Relaxed structures: Ta2WTiSi4

In Ta2WTiSi4, every W atom was replaced by V, Nb or Mo. Each began in the structure of Ta2WTiSi4, and the atoms and the lattice relaxed within its symmetry.

Ta2VTiSi4 (Pmm2), relaxed in PBEsol (VASP):
{"group": "Pmm2", "cell": {"a": 2.993, "b": 8.047, "c": 4.876}, "sites": [["Si", "2g", 0, 0.2577, 0.6108], ["Si", "2h", 0.5, 0.2525, 0.1464], ["Ta", "1a", 0, 0, 0.969], ["Ta", "1b", 0, 0.5, 0.9701], ["Ti", "1c", 0.5, 0, 0.4773], ["V", "1d", 0.5, 0.5, 0.4752]]}

Ta2NbTiSi4 (Pmm2), relaxed in PBEsol (VASP):
{"group": "Pmm2", "cell": {"a": 3.251, "b": 7.957, "c": 4.747}, "sites": [["Nb", "1d", 0.5, 0.5, 0.4903], ["Si", "2g", 0, 0.2468, 0.6042], ["Si", "2h", 0.5, 0.2476, 0.1184], ["Ta", "1a", 0, 0, 0.9902], ["Ta", "1b", 0, 0.5, 0.9882], ["Ti", "1c", 0.5, 0, 0.4922]]}

Ta2MoTiSi4 (Pmm2), relaxed in PBEsol (VASP):
{"group": "Pmm2", "cell": {"a": 2.968, "b": 7.929, "c": 5.13}, "sites": [["Mo", "1d", 0.5, 0.5, 0.47], ["Si", "2g", 0, 0.2568, 0.6215], ["Si", "2h", 0.5, 0.2514, 0.1457], ["Ta", "1a", 0, 0, 0.9643], ["Ta", "1b", 0, 0.5, 0.9664], ["Ti", "1c", 0.5, 0, 0.4709]]}
